Relaxed structures: Al2PAs

In Al2PAs, one Al atom in 24 (site 4 of 6) was replaced by Be or Cd. All runs used one cell of 48 atoms, in which the atoms and the lattice relaxed.

Be substituting for Al (site 4 of 6) in Al2PAs (P3m1), 1 in 24, relaxed in LDA:
{"group": "P3m1", "cell": {"a": 7.78, "c": 19.135}, "sites": [["Al", "1a", 0, 0, 0.0056], ["Al", "1b", "1/3", "2/3", 0.1693], ["Al", "1b", "1/3", "2/3", 0.6608], ["Al", "1c", "2/3", "1/3", 0.3299], ["Al", "1c", "2/3", "1/3", 0.8316], ["Al", "3d", 0.0002, 0.5001, 0.0056], ["Al", "3d", 0.163, 0.3261, 0.3313], ["Al", "3d", 0.1666, 0.3332, 0.8328], ["Al", "3d", 0.3321, 0.166, 0.6578], ["Al", "3d", 0.333, 0.1665, 0.168], ["Al", "3d", 0.5027, 0.0053, 0.5031], ["As", "1a", 0, 0, 0.3838], ["As", "1a", 0, 0, 0.8785], ["As", "1c", "2/3", "1/3", 0.7047], ["As", "3d", 0.0009, 0.5004, 0.3751], ["As", "3d", 0.1661, 0.3322, 0.7065], ["As", "3d", 0.5003, 0.0006, 0.8782], ["Be", "1a", 0, 0, 0.5025], ["P", "1b", "1/3", "2/3", 0.0455], ["P", "1b", "1/3", "2/3", 0.5387], ["P", "1c", "2/3", "1/3", 0.2069], ["P", "3d", 0.1661, 0.3322, 0.2079], ["P", "3d", 0.3155, 0.1577, 0.5362], ["P", "3d", 0.3333, 0.1666, 0.0448]]}

Cd substituting for Al (site 4 of 6) in Al2PAs (P3m1), 1 in 24, spin-polarized, relaxed in LDA:
{"group": "P3m1", "cell": {"a": 7.832, "c": 19.238}, "sites": [["Al", "1a", 0, 0, 0.0055], ["Al", "1b", "1/3", "2/3", 0.1656], ["Al", "1b", "1/3", "2/3", 0.662], ["Al", "1c", "2/3", "1/3", 0.3294], ["Al", "1c", "2/3", "1/3", 0.8369], ["Al", "3d", 0.0001, 0.5001, 0.0056], ["Al", "3d", 0.1667, 0.3333, 0.834], ["Al", "3d", 0.1669, 0.3338, 0.3275], ["Al", "3d", 0.3335, 0.1667, 0.1671], ["Al", "3d", 0.337, 0.1685, 0.6633], ["Al", "3d", 0.5006, 0.0012, 0.501], ["As", "1a", 0, 0, 0.3683], ["As", "1a", 0, 0, 0.8785], ["As", "1c", "2/3", "1/3", 0.7117], ["As", "3d", 0.0007, 0.5003, 0.3738], ["As", "3d", 0.0014, 0.5007, 0.879], ["As", "3d", 0.1668, 0.3335, 0.7074], ["Cd", "1a", 0, 0, 0.5006], ["P", "1b", "1/3", "2/3", 0.0435], ["P", "1b", "1/3", "2/3", 0.5397], ["P", "1c", "2/3", "1/3", 0.2066], ["P", "3d", 0.1676, 0.3352, 0.205], ["P", "3d", 0.3335, 0.1667, 0.0443], ["P", "3d", 0.3473, 0.1737, 0.5426]]}
